Computed properties of Pd3AgAu2O6 (P2/m)

Pd3AgAu2O6 was modelled from PdAgO2 (Pmmm) by replacing 66.7% of the Ag by Au in an ordered pattern.

How was it computed?
We optimised the atoms and lattice with plane-wave r2SCAN, keeping the symmetry. For comparison we relaxed it with PBEsol and the machine-learned potential MACE-MPA-0.

Computing times, on virtual CPUs of a shared AMD EPYC server
Method | k-points | One run
r2SCAN | 7×6×5 | 1.9 min on 1 CPU
PBEsol | 7×6×5 | 65 s on 1 CPU
r2SCAN (second run) | 7×6×5 | 69 s on 1 CPU
MACE-MPA-0 | n/a | under 1 s on 1 CPU
PBEsol+DMFT (w2dynamics) | 8×6×6 | not given
One run is the wall time to compute the 12-atom cell from scratch, at fixed geometry with those k-points, plus any analysis of its bands, orbitals and charges, which differs between methods. DMFT's k-points and times are for primitive cells, which can have fewer atoms, and one run covers its bands and all the iterations of its loop.

The density of states is a broadened average over interpolated bands, and can be 20% or more from the value at the Fermi level itself.

Where are the atoms?
{"space_group": "P2/m (No. 10)", "abc_angstrom": [4.525, 5.358, 6.955], "angles": [90, 101.96, 90], "sites": [["O", "2l", 0.5, 0.2457, 0.5], ["O", "4o", 0.1366, 0.2502, 0.8197], ["Pd", "2n", 0.3098, 0.5, 0.6573], ["Pd", "1b", 0, 0.5, 0], ["Au", "2m", 0.178, 0, 0.3326], ["Ag", "1d", 0.5, 0, 0]]}

What does the calculation predict?
Property | Method and value
Formation energy (eV/atom) | r2SCAN gives −0.338, PBEsol gives −0.270, MACE-MPA-0 gives −0.410
Volume per atom (Å³) | r2SCAN gives 13.74, PBEsol gives 13.50, MACE-MPA-0 gives 13.96
Bulk modulus (GPa) | PBEsol gives 152, MACE-MPA-0 gives 117
Density of states within 0.4 eV of E_F (states/eV per atom) | r2SCAN gives 0.26, PBEsol gives 0.31
Shear modulus (GPa) | PBEsol gives 25, MACE-MPA-0 gives 30

It has no band gap in r2SCAN, and the states at the Fermi level are mainly O p, Au d and Pd d. Dynamical mean-field theory (PBEsol+DMFT in w2dynamics; U = 5.2 eV and J = 0.7 eV on Pd d; a static U of 8 eV on O p) describes the paramagnet at 600 K. Such results depend on U and J, and some true Mott insulators stay metals. The paramagnet is a Fermi liquid. It has a mass enhancement of 1.0 and no large unscreened d moment.

What is known of its stability?
At 0 K, r2SCAN finds no imaginary vibration at the zone centre. Its r2SCAN energy of mixing from PdAgO2 and PdAuO2 in the Pmmm structure is −25 meV/atom.